Crystal record: AgNiAl2 (P4mm)

AgNiAl2 was built from AgCuAl2 (P4mm; itself made from Ag by substitution) by replacing Cu by Ni.

The geometry is from PBEsol (VASP, 500 eV cutoff) under symmetry constraints. Values from the machine-learned potential PET-OMat-S follow a separate relaxation.

Computing times, on virtual CPUs of a shared server
Method | k-points | One run
PBEsol (VASP) | 14×14×5 | 32 s on 1 CPU
PET-OMat-S | n/a | under 1 s on 1 CPU
One run is the wall time to compute the 4-atom cell from scratch, at fixed geometry with those k-points, plus any analysis of its bands, orbitals and charges, which differs between methods.

The properties listed below are for a state with no moment on Ni. The plasma energy is the unscreened one, from the bands' slopes on the Fermi surface, which was sampled on a fine grid of its own, and not on the k-mesh. It is not the plasmon's energy, which is shifted by transitions between bands. Among metals that have been measured, Drude fits to optical data mostly come within 10% of such values for simple and noble metals. They are up to about 40% lower for transition metals and their compounds, and lower still for strongly correlated ones. The mean over directions is a root mean square. The product ρλ of resistivity and mean free path follows from the Fermi surface alone, which was sampled on a fine grid of its own, and not on the k-mesh. It assumes one mean free path λ for all electrons, and gives neither ρ nor λ by itself. The smaller it is, the less resistivity a thin film's or wire's surfaces add. As a guide to real films it is rough: among metals that have been measured, fits to resistivity against thickness match it for some, and are larger for most, at times tenfold. The mean over directions is a harmonic one.

The crystal is tetragonal (P4mm). Its primitive cell in POSCAR format:
AgNiAl2
1.0
2.8451 0 0
0 2.8451 0
0 0 7.0839
Al Ni Ag
2 1 1
Direct
0.5 0.5 0.2528
0 0 0.5391
0.5 0.5 0.7252
0 0 0.983

At 0 K, PBEsol finds almost no stiffness against one strain.

Formation energy (eV/atom): PBEsol gives −0.157, PET-OMat-S gives −0.146
Volume per atom (Å³): PBEsol gives 14.34, PET-OMat-S gives 14.77
Drude plasma energy (mean over directions), in eV: PBEsol gives 6.65
Resistivity times mean free path, ρλ (mean over directions), in 10⁻¹⁶ Ω m²: PBEsol gives 10.2

It has no band gap in PBEsol.